Relaxed structures: YCuIn

In YCuIn, a fraction x of the In atoms was replaced by Al. Every composition used one cell of 9 atoms with 3 of these sites, and the atoms and the lattice relaxed.

YCuIn (P-62m), relaxed in r2SCAN (VASP):
{"group": "P-62m", "cell": {"a": 7.431, "c": 3.946}, "sites": [["Cu", "1a", 0, 0, 0], ["Cu", "2d", "1/3", "2/3", 0.5], ["In", "3g", 0, 0.7467, 0.5], ["Y", "3f", 0, 0.41, 0]]}

YCuIn (P-62m), relaxed in PBEsol (GPAW):
{"group": "P-62m", "cell": {"a": 7.352, "c": 3.893}, "sites": [["Cu", "1a", 0, 0, 0], ["Cu", "2d", "1/3", "2/3", 0.5], ["In", "3g", 0, 0.7458, 0.5], ["Y", "3f", 0, 0.41, 0]]}

Y3Cu3AlIn2 (Amm2), relaxed in PBEsol (GPAW):
{"group": "Amm2", "cell": {"a": 3.874, "b": 12.667, "c": 7.22}, "sites": [["Al", "2b", 0.5, 0, 0.7532], ["Cu", "2a", 0, 0, 0.9822], ["Cu", "4e", 0.5, 0.1623, 0.5053], ["In", "4e", 0.5, 0.1255, 0.1242], ["Y", "2a", 0, 0, 0.4179], ["Y", "4d", 0, 0.2044, 0.7938]]}

Y3Cu3Al2In (Amm2), relaxed in PBEsol (GPAW):
{"group": "Amm2", "cell": {"a": 3.855, "b": 12.344, "c": 7.236}, "sites": [["Al", "4e", 0.5, 0.1208, 0.1228], ["Cu", "2a", 0, 0, 0.0148], ["Cu", "4e", 0.5, 0.1708, 0.4961], ["In", "2b", 0.5, 0, 0.7528], ["Y", "2a", 0, 0, 0.409], ["Y", "4d", 0, 0.2087, 0.7928]]}
